NiRu3 (Pm-3m)

NiRu3 was derived from Ni (Fm-3m) by replacing 75% of the Ni by Ru in an ordered pattern.

How was it computed?
We optimised the atoms and lattice with plane-wave PBEsol in VASP, keeping the symmetry. For comparison we relaxed it with the machine-learned potential PET-OMat-S.

Computing times, on virtual CPUs of a shared server
Method | k-points | One run
PBEsol (VASP) | 11×11×11 | 36 s on 1 CPU
PET-OMat-S | n/a | under 1 s on 1 CPU
One run is the wall time to compute the 4-atom cell from scratch, at fixed geometry with those k-points, plus any analysis of its bands, orbitals and charges, which differs between methods.

The properties listed below are for a state with no moment on Ni. The plasma energy is the unscreened one, from the bands' slopes on the Fermi surface, which was sampled on a fine grid of its own, and not on the k-mesh. It is not the plasmon's energy, which is shifted by transitions between bands. Among metals that have been measured, Drude fits to optical data mostly come within 10% of such values for simple and noble metals. They are up to about 40% lower for transition metals and their compounds, and lower still for strongly correlated ones. The product ρλ of resistivity and mean free path follows from the Fermi surface alone, which was sampled on a fine grid of its own, and not on the k-mesh. It assumes one mean free path λ for all electrons, and gives neither ρ nor λ by itself. The smaller it is, the less resistivity a thin film's or wire's surfaces add. As a guide to real films it is rough: among metals that have been measured, fits to resistivity against thickness match it for some, and are larger for most, at times tenfold.

Where are the atoms?
data_NiRu3
_symmetry_space_group_name_H-M 'Pm-3m'
_symmetry_Int_Tables_number 221
_cell_length_a 3.702
_cell_length_b 3.702
_cell_length_c 3.702
_cell_angle_alpha 90
_cell_angle_beta 90
_cell_angle_gamma 90
loop_
_atom_site_label
_atom_site_fract_x
_atom_site_fract_y
_atom_site_fract_z
Ru1 0 0 0.5
Ni1 0.5 0.5 0.5

What is known of its stability?
At 0 K, PBEsol finds no imaginary vibration at the zone centre. In PBEsol it is unstable against its elements.

What does the calculation predict?
Property | Method and value
Formation energy (eV/atom) | PBEsol gives 0.192, PET-OMat-S gives 0.190
Volume per atom (Å³) | PBEsol gives 12.68, PET-OMat-S gives 13.13
Drude plasma energy (mean over directions), in eV | PBEsol gives 7.65
Resistivity times mean free path, ρλ (mean over directions), in 10⁻¹⁶ Ω m² | PBEsol gives 4.45

It has no band gap in PBEsol, and the states at the Fermi level are mainly Ru d.